Relaxed structures: ZrTi3N4

In ZrTi3N4, one Zr atom in 4 was replaced by V, Mo or Bi. All runs used one cell of 32 atoms, in which the atoms and the lattice relaxed.

V substituting for Zr in ZrTi3N4 (Cmmm), 1 in 4, spin-polarized, relaxed in PBE:
{"group": "Fmmm", "cell": {"a": 6.113, "b": 12.21, "c": 17.254}, "sites": [["N", "8i", 0, 0, 0.128], ["N", "8i", 0, 0, 0.376], ["N", "16k", 0.25, 0.1188, 0.25], ["N", "16m", 0, 0.2488, 0.1214], ["N", "16o", 0.2442, 0.1279, 0.5], ["Ti", "8h", 0, 0.2432, 0.5], ["Ti", "8i", 0, 0, 0.2487], ["Ti", "32p", 0.2441, 0.1232, 0.3773], ["V", "4b", 0, 0, 0.5], ["Zr", "4a", 0, 0, 0], ["Zr", "8c", 0, 0.25, 0.25]]}

Mo substituting for Zr in ZrTi3N4 (Cmmm), 1 in 4, relaxed in PBE:
{"group": "Fmmm", "cell": {"a": 6.123, "b": 12.238, "c": 17.308}, "sites": [["Mo", "4a", 0, 0, 0], ["N", "8i", 0, 0, 0.1271], ["N", "8i", 0, 0, 0.3723], ["N", "16k", 0.25, 0.119, 0.25], ["N", "16m", 0, 0.2492, 0.3784], ["N", "16o", 0.2495, 0.1307, 0.5], ["Ti", "8h", 0, 0.2412, 0], ["Ti", "8i", 0, 0, 0.2523], ["Ti", "32p", 0.2448, 0.1238, 0.123], ["Zr", "4b", 0, 0, 0.5], ["Zr", "8c", 0, 0.25, 0.25]]}

Bi substituting for Zr in ZrTi3N4 (Cmmm), 1 in 4, relaxed in PBE:
{"group": "Fmmm", "cell": {"a": 6.212, "b": 12.41, "c": 17.506}, "sites": [["Bi", "4a", 0, 0, 0], ["N", "8i", 0, 0, 0.1334], ["N", "8i", 0, 0, 0.3727], ["N", "16k", 0.25, 0.1192, 0.25], ["N", "16m", 0, 0.2485, 0.1222], ["N", "16o", 0.2382, 0.1351, 0.5], ["Ti", "8h", 0, 0.2488, 0], ["Ti", "8i", 0, 0, 0.2524], ["Ti", "32p", 0.2449, 0.1282, 0.3724], ["Zr", "4b", 0, 0, 0.5], ["Zr", "8c", 0, 0.25, 0.25]]}
